Relaxed structures: ZnO

Films of ZnO with (10-10) faces were cut to different thicknesses. Each has the bulk's composition, and bare surfaces. The in-plane lattice was held at the bulk's, and all atoms relaxed.

The (10-10) surface of ZnO (P63mc), 5.7 Å film, relaxed in PBE (GPAW):
8
Lattice="3.2806 0 0 0 5.2941 0 0 0 16.7869" pbc="T T F"
O 1.64 3.343 6.473
Zn 1.64 5.154 6.954
Zn 0 2.653 7.174
O 0 0.706 7.502
O 0 3.353 9.285
Zn 0 0.006 9.613
Zn 1.64 2.507 9.833
O 1.64 0.696 10.313

The (10-10) surface of ZnO (P63mc), 8.5 Å film, relaxed in PBE (GPAW):
12
Lattice="3.2806 0 0 0 5.2941 0 0 0 19.627" pbc="T T F"
O 1.64 3.299 6.497
Zn 1.64 5.127 6.875
Zn 0 2.67 7.298
O 0 0.679 7.476
O 0 3.331 9.301
Zn 0 0.03 9.449
Zn 1.64 2.677 10.178
O 1.64 0.684 10.327
O 1.64 3.326 12.151
Zn 1.64 0.023 12.329
Zn 0 2.48 12.752
O 0 0.652 13.13

The (10-10) surface of ZnO (P63mc), 11.4 Å film, relaxed in PBE (GPAW):
16
Lattice="3.2806 0 0 0 5.2941 0 0 0 22.4672" pbc="T T F"
O 1.64 3.284 6.502
Zn 1.64 5.116 6.856
Zn 0 2.665 7.32
O 0 0.667 7.464
O 0 3.314 9.312
Zn 0 0.01 9.419
Zn 1.64 2.687 10.237
O 1.64 0.676 10.311
Zn 1.64 0.039 12.23
O 1.64 3.323 12.156
Zn 0 2.657 13.049
O 0 0.667 13.155
O 0 3.314 15.003
Zn 0 0.018 15.148
Zn 1.64 2.468 15.611
O 1.64 0.637 15.965
